Relaxed structures: SrVO2

In SrVO2, every V atom was replaced by Nb or Ta. Each began in the structure of SrVO2, and the atoms and the lattice relaxed within its symmetry.

SrVO2 (C2/m), spin-polarized, relaxed in vdW-DF-C09 (SIESTA):
{"group": "C2/m", "cell": {"a": 5.639, "b": 3.326, "c": 5.62, "beta": 110.02}, "sites": [["O", "4i", 0.231, 0, 0.6969], ["Sr", "2a", 0, 0, 0], ["V", "2d", 0, 0.5, 0.5]]}

SrNbO2 (started in R-3m), unstable to distortion according to a learned potential, relaxed in r2SCAN (VASP):
{"group": "C2/m", "cell": {"a": 5.689, "b": 3.275, "c": 5.967, "beta": 108.45}, "sites": [["Nb", "2d", 0, 0.5, 0.5], ["O", "4i", 0.2396, 0, 0.7191], ["Sr", "2a", 0, 0, 0]]}

SrNbO2 (started in R-3m), unstable to distortion according to a learned potential, relaxed in vdW-DF-C09 (SIESTA):
{"group": "C2/m", "cell": {"a": 5.637, "b": 3.243, "c": 5.958, "beta": 108.26}, "sites": [["Nb", "2d", 0, 0.5, 0.5], ["O", "4i", 0.2398, 0, 0.7195], ["Sr", "2a", 0, 0, 0]]}

SrTaO2 (C2/m), unstable to distortion according to a learned potential, relaxed in PBEsol (our DFT code):
{"group": "C2/m", "cell": {"a": 5.723, "b": 3.284, "c": 5.787, "beta": 109.06}, "sites": [["O", "4i", 0.2348, 0, 0.7036], ["Sr", "2a", 0, 0, 0], ["Ta", "2d", 0, 0.5, 0.5]]}

SrTaO2 (C2/m), unstable to distortion according to a learned potential, relaxed in HSE06 (our DFT code):
{"group": "C2/m", "cell": {"a": 5.743, "b": 3.318, "c": 5.794, "beta": 109.29}, "sites": [["O", "4i", 0.2343, 0, 0.7036], ["Sr", "2a", 0, 0, 0], ["Ta", "2d", 0, 0.5, 0.5]]}

SrNbO2 (C2/m), held on the lattice of SrVO2, relaxed in PBEsol (our DFT code):
{"group": "C2/m", "cell": {"a": 5.603, "b": 3.313, "c": 5.603, "beta": 110.0}, "sites": [["Nb", "2d", 0, 0.5, 0.5], ["O", "4i", 0.2375, 0, 0.7138], ["Sr", "2a", 0, 0, 0]]}

SrNbO2 (C2/m), held on the lattice of SrVO2, relaxed in vdW-DF-C09 (SIESTA):
{"group": "C2/m", "cell": {"a": 5.638, "b": 3.326, "c": 5.62, "beta": 110.01}, "sites": [["Nb", "2d", 0, 0.5, 0.5], ["O", "4i", 0.2373, 0, 0.7131], ["Sr", "2a", 0, 0, 0]]}
